Computed properties of Mn2TiTaO6 (R3)

Mn2TiTaO6 was modelled from Mn2TiVO6 (R3; itself made from CrVO3 by substitution) by replacing V by Ta.

How was it computed?
The geometry is from PBE (420 eV cutoff) under symmetry constraints. Values from the machine-learned potential PET-OMat-S follow a separate relaxation.

Computing times, on virtual CPUs of a shared Intel Xeon (Granite Rapids) server
Method | k-points | One run
PBE | 8×8×8 | 2.9 min on 4 CPUs
r2SCAN+rVV10 | 8×8×8 | 4.2 min on 4 CPUs
HSE06 | 4×4×4 | 7.8 min on 2 CPUs
PET-OMat-S | n/a | 1.2 s on 1 CPU
One run is the wall time to compute the 10-atom cell from scratch, at fixed geometry with those k-points, plus any analysis of its bands, orbitals and charges, which differs between methods.

The density of states is a broadened average over interpolated bands, and can be 20% or more from the value at the Fermi level itself. PBE often misses the gap of magnetic compounds like this one. The formation energy's elemental references include antiferromagnetic fcc Mn. Bulk Mn2TiTaO6 was computed with one antiparallel order, which can lower its symmetry. At its relaxed geometry under PBE, the parallel order ends about 20 meV per magnetic atom lower, so the moment, gap and stability given are not the ground state's.

What does the calculation predict?
Property | PBE | PET-OMat-S
Formation energy (eV/atom) | −2.244 | n/a
Spin moment per atom (μB) | 0.10 | n/a
Volume per atom (Å³) | 11.46 | 11.79
Bulk modulus (GPa) | n/a | 146
Density of states at E_F (states/eV per atom) | 0.45 | n/a

It has no band gap in PBE.

What is known of its stability?
At 0 K, PET-OMat-S finds no imaginary vibration in a supercell of 80 atoms.

Where are the atoms?
{"space_group": "R3 (No. 146, hexagonal axes)", "abc_angstrom": [5.217, 5.217, 14.586], "angles": [90, 90, 120], "sites": [["O", "9b", 0.017, 0.3152, 0.2554], ["O", "9b", 0.6463, 0.0154, 0.0787], ["Ti", "3a", 0, 0, 0.6502], ["Ta", "3a", 0, 0, 0.3477], ["Mn", "3a", 0, 0, 0.8579], ["Mn", "3a", 0, 0, 0.1421]]}